Crystal record: LiAuP2 (C2/m)

The starting structure is a calculated one from the Alexandria database (agm002095010).

VASP relaxed the cell in r2SCAN, with PBE PAW potentials (Li_sv, P, Au), a 520 eV cutoff, Gaussian smearing of 0.1 eV. That geometry also served for the hybrid HSE06 (VASP). A copy was also relaxed with PBEsol (Quantum ESPRESSO) and the machine-learned potential SevenNet-0.

Computing times, on virtual CPUs of a shared Intel Xeon server
Method | k-points | One run
r2SCAN (VASP) | 12×12×7 | not given
r2SCAN (GPAW) | 12×12×7 | 4.9 min on 8 CPUs
PBEsol (Quantum ESPRESSO) | 12×12×7 | not given
r2SCAN+rVV10 (VASP) | 12×12×7 | not given
TASK (VASP) | 12×12×7 | not given
r2SCANh (VASP) | 7×7×4 | not given
HSE06 (VASP) | 7×7×4 | not given
SevenNet-0 | n/a | under 1 s on 1 CPU
One run is the wall time to compute the 4-atom cell from scratch, at fixed geometry with those k-points, plus any analysis of its bands, orbitals and charges, which differs between methods.

The formation energy's elemental references include orthorhombic P.

The crystal is monoclinic (C2/m). Its primitive cell in JSON:
{"lattice_angstrom": [[4.6075, -1.6267, 0.0106], [4.6075, 1.6267, 0.0106], [-2.4608, 0.0, 5.0834]], "species": ["Li", "P", "P", "Au"], "fractional": [[0.0, 0.0, 0.0], [0.2522, 0.2522, 0.8676], [0.7478, 0.7478, 0.1324], [0.0, 0.0, 0.5]]}

Band gap (eV): r2SCAN gives 0.41, HSE06 gives 0.76, PBEsol gives 0.03
Formation energy (eV/atom): r2SCAN gives −0.413, PBEsol gives −0.321, SevenNet-0 gives −0.361
Volume per atom (Å³): r2SCAN gives 19.07, PBEsol gives 18.36, SevenNet-0 gives 20.60
Bulk modulus (GPa): PBEsol gives 46, SevenNet-0 gives 31
Harmonic-mean electron mass (m_e): r2SCAN gives 0.208
Harmonic-mean hole mass (m_e): r2SCAN gives 0.29
Shear modulus (GPa): PBEsol gives 27, SevenNet-0 gives 13

In r2SCAN the gap is indirect; the valence edge is mainly P p; the conduction edge is mainly Au p, P s and Au d.

At 0 K, r2SCAN finds no imaginary vibration at the zone centre.